Cubic Gd2Ni21C6 from first principles

The starting structure is that of Sc2Co21B6 (Fm-3m), with Sc replaced by Gd, B replaced by C, and Co replaced by Ni.

VASP relaxed the atoms and the lattice in PBE+U, with PBE PAW potentials (C, Ni_pv, Gd), a 520 eV cutoff, Gaussian smearing of 0.1 eV, U = 6 eV on Gd f and 4×4×4 k-points along the computed cell's own vectors. The spins are collinear and spin–orbit coupling is left out, so no moment has an orbital part. An atom's moment is the part within a sphere round it, so the atoms' moments needn't add up to the cell's. In a test, a search of spin orders like the one below ended with antiparallel spins for three in four known antiferromagnets, and with parallel ones for seven in eight ferromagnets.

Computing times, on virtual CPUs of a shared Intel Xeon server
Method | k-points | Work | Runs | Total CPU time
PBE+U (VASP) | 4×4×4 | 1 cell of 29 atoms, relaxed | 4 | 10 h
A total includes any relaxation, mostly from another method's geometry, and further runs for band edges, spin states, other properties or references, whose cells and meshes can differ.

The PBE+U formation energy is against the pure elements, each relaxed by the same method, and has no fitted corrections. In a test on known compounds, such values lay typically 0.05 eV per atom from measured enthalpies, and over 0.18 in one case of ten.

Net spin moment of the 29-atom cell: PBE+U gives 13.70 μB
Formation energy: PBE+U gives 0.065 eV/atom
Volume: PBE+U gives 10.23 Å³ per atom

In PBE+U the state given has parallel spins, and no gap or one of under 0.1 eV. Its spins started with sizes of 1.5 μB on Ni and 7 μB on Gd. The crystal was first relaxed from a start with the spin of Gd opposed to those of the 3d metals, and two other patterns of signs were then tried at that geometry. The first state is the one given. The nearest other had antiparallel spins that cancel, and lay within 1 meV per atom of Gd of it, above or below. So small a difference leaves the true order open. The relaxation kept the symmetry of the atoms and their starting spins. Any distortions of under 0.02 Å were then averaged out.

As the formation energy is positive, the crystal is unstable against its elements in this method.

The crystal is cubic, Fm-3m (No. 225), with a = 10.589 Å. These and the sites are of the conventional cell, and the computed one has 29 atoms.

Element | Site | Position | Spin moment in PBE+U (μB)
C | 24e | 0, 0, 0.2657 | 0.00
Ni | 4a | 0, 0, 0 | −0.06
Ni | 32f | 0.1108, 0.1108, 0.3892 | −0.02
Ni | 48h | 0, 0.1683, 0.1683 | −0.04
Gd | 8c | 1/4, 1/4, 1/4 | 6.90